Relaxed structures: MgSe

In MgSe, one Mg atom in 16 was replaced by Ga, Au or Bi. All runs used one cell of 32 atoms, in which the atoms and the lattice relaxed.

MgSe (Fm-3m), relaxed in SOGGA (VASP):
{"group": "Fm-3m", "cell": {"a": 5.431}, "sites": [["Mg", "4a", 0, 0, 0], ["Se", "4b", 0, 0, 0.5]]}

MgSe (Fm-3m), relaxed in r2SCAN+D3(BJ) (VASP):
{"group": "Fm-3m", "cell": {"a": 5.427}, "sites": [["Mg", "4a", 0, 0, 0], ["Se", "4b", 0, 0, 0.5]]}

Ga substituting for Mg in MgSe (Fm-3m), 1 in 16, relaxed in r2SCAN (our DFT code):
{"group": "Im-3m", "cell": {"a": 10.956}, "sites": [["Ga", "2a", 0, 0, 0], ["Mg", "6b", 0, 0, 0.5], ["Mg", "24h", 0, 0.2502, 0.2502], ["Se", "8c", 0.25, 0.25, 0.25], ["Se", "12d", 0, 0.25, 0.5], ["Se", "12e", 0, 0, 0.2505]]}

Ga substituting for Mg in MgSe (Fm-3m), 1 in 16, relaxed in PBEsol (our DFT code):
{"group": "Im-3m", "cell": {"a": 10.907}, "sites": [["Ga", "2a", 0, 0, 0], ["Mg", "6b", 0, 0, 0.5], ["Mg", "24h", 0, 0.2502, 0.2502], ["Se", "8c", 0.25, 0.25, 0.25], ["Se", "12d", 0, 0.25, 0.5], ["Se", "12e", 0, 0, 0.2496]]}

Ga substituting for Mg in MgSe (Fm-3m), 1 in 16, relaxed in SOGGA (VASP):
{"group": "Im-3m", "cell": {"a": 10.868}, "sites": [["Ga", "2a", 0, 0, 0], ["Mg", "6b", 0, 0, 0.5], ["Mg", "24h", 0, 0.2501, 0.2501], ["Se", "8c", 0.25, 0.25, 0.25], ["Se", "12d", 0, 0.25, 0.5], ["Se", "12e", 0, 0, 0.2491]]}

Au substituting for Mg in MgSe (Fm-3m), 1 in 16, relaxed in r2SCAN (our DFT code):
{"group": "Im-3m", "cell": {"a": 10.961}, "sites": [["Au", "2a", 0, 0, 0], ["Mg", "6b", 0, 0, 0.5], ["Mg", "24h", 0, 0.2496, 0.2496], ["Se", "8c", 0.25, 0.25, 0.25], ["Se", "12d", 0, 0.25, 0.5], ["Se", "12e", 0, 0, 0.2524]]}

Au substituting for Mg in MgSe (Fm-3m), 1 in 16, relaxed in PBEsol (our DFT code):
{"group": "Im-3m", "cell": {"a": 10.908}, "sites": [["Au", "2a", 0, 0, 0], ["Mg", "6b", 0, 0, 0.5], ["Mg", "24h", 0, 0.2495, 0.2495], ["Se", "8c", 0.25, 0.25, 0.25], ["Se", "12d", 0, 0.25, 0.5], ["Se", "12e", 0, 0, 0.2508]]}

Au substituting for Mg in MgSe (Fm-3m), 1 in 16, relaxed in SOGGA (VASP):
{"group": "Im-3m", "cell": {"a": 10.869}, "sites": [["Au", "2a", 0, 0, 0], ["Mg", "6b", 0, 0, 0.5], ["Mg", "24h", 0, 0.2495, 0.2495], ["Se", "8c", 0.25, 0.25, 0.25], ["Se", "12d", 0, 0.25, 0.5], ["Se", "12e", 0, 0, 0.2504]]}

Bi substituting for Mg in MgSe (Fm-3m), 1 in 16, relaxed in r2SCAN (our DFT code):
{"group": "Im-3m", "cell": {"a": 11.07}, "sites": [["Bi", "2a", 0, 0, 0], ["Mg", "6b", 0, 0, 0.5], ["Mg", "24h", 0, 0.253, 0.253], ["Se", "8c", 0.25, 0.25, 0.25], ["Se", "12d", 0, 0.25, 0.5], ["Se", "12e", 0, 0, 0.261]]}

Bi substituting for Mg in MgSe (Fm-3m), 1 in 16, relaxed in PBEsol (our DFT code):
{"group": "Im-3m", "cell": {"a": 11.023}, "sites": [["Bi", "2a", 0, 0, 0], ["Mg", "6b", 0, 0, 0.5], ["Mg", "24h", 0, 0.2528, 0.2528], ["Se", "8c", 0.25, 0.25, 0.25], ["Se", "12d", 0, 0.25, 0.5], ["Se", "12e", 0, 0, 0.26]]}

Bi substituting for Mg in MgSe (Fm-3m), 1 in 16, relaxed in SOGGA (VASP):
{"group": "Im-3m", "cell": {"a": 10.983}, "sites": [["Bi", "2a", 0, 0, 0], ["Mg", "6b", 0, 0, 0.5], ["Mg", "24h", 0, 0.2527, 0.2527], ["Se", "8c", 0.25, 0.25, 0.25], ["Se", "12d", 0, 0.25, 0.5], ["Se", "12e", 0, 0, 0.2599]]}

Bi substituting for Mg in MgSe (Fm-3m), 1 in 16, relaxed in r2SCAN+D3(BJ) (VASP):
{"group": "Im-3m", "cell": {"a": 10.98}, "sites": [["Bi", "2a", 0, 0, 0], ["Mg", "6b", 0, 0, 0.5], ["Mg", "24h", 0, 0.2529, 0.2529], ["Se", "8c", 0.25, 0.25, 0.25], ["Se", "12d", 0, 0.25, 0.5], ["Se", "12e", 0, 0, 0.2614]]}
